Computed properties of WGeSi (Cmcm)

The starting structure is that of WSi2 (I4/mmm), with 1/2 of the Si replaced by Ge in one ordered arrangement.

Method
We optimised the atoms and lattice with plane-wave PBEsol in GPAW, keeping the symmetry. For comparison we relaxed it with the machine-learned potential PET-OMat-S.

Computing times, on virtual CPUs of a shared server
Method | k-points | One run
PBEsol (GPAW) | 10×10×8 | 3.2 min on 2 CPUs
PET-OMat-S | n/a | under 1 s on 1 CPU
One run is the wall time to compute the 6-atom cell from scratch, at fixed geometry with those k-points, plus any analysis of its bands, orbitals and charges, which differs between methods.

The density of states is a broadened average over interpolated bands, and can be 20% or more from the value at the Fermi level itself.

Properties
Property | Method and value
Formation energy (eV/atom) | PBEsol gives −0.218, PET-OMat-S gives −0.098
Volume per atom (Å³) | PBEsol gives 14.17, PET-OMat-S gives 14.52
Bulk modulus (GPa) | PET-OMat-S gives 188
Density of states at E_F (states/eV per atom) | PBEsol gives 0.16

It has no band gap in PBEsol, and the states at the Fermi level are mainly W d.

Stability
At 0 K, PET-OMat-S finds no imaginary vibration in a supercell of 48 atoms.

Structure
The crystal is orthorhombic (Cmcm). Its primitive cell in extended XYZ format, in Å:
6
Lattice="2.3055 -4.0051 0 2.3055 4.0051 0 0 0 4.6035" pbc="T T T"
Si 2.305 3.316 3.453
Si 2.305 -3.316 1.151
Ge 2.305 0.683 3.453
Ge 2.305 -0.683 1.151
W 2.305 -2.039 3.453
W 2.305 2.039 1.151